Relaxed structures: LiAlTi2O6

In LiAlTi2O6, every Ti atom was replaced by Nb or Hf. Each began in the structure of LiAlTi2O6, and the atoms and the lattice relaxed within its symmetry.

LiAlNb2O6 (Pmm2), unstable to distortion according to a learned potential, relaxed in PBEsol (VASP):
{"group": "Pmm2", "cell": {"a": 2.983, "b": 9.591, "c": 3.99}, "sites": [["Al", "1b", 0, 0.5, 0.2812], ["Li", "1a", 0, 0, 0.172], ["Nb", "2h", 0.5, 0.202, 0.6349], ["O", "1c", 0.5, 0, 0.5633], ["O", "1d", 0.5, 0.5, 0.0712], ["O", "2g", 0, 0.3426, 0.5421], ["O", "2h", 0.5, 0.1747, 0.0889]]}
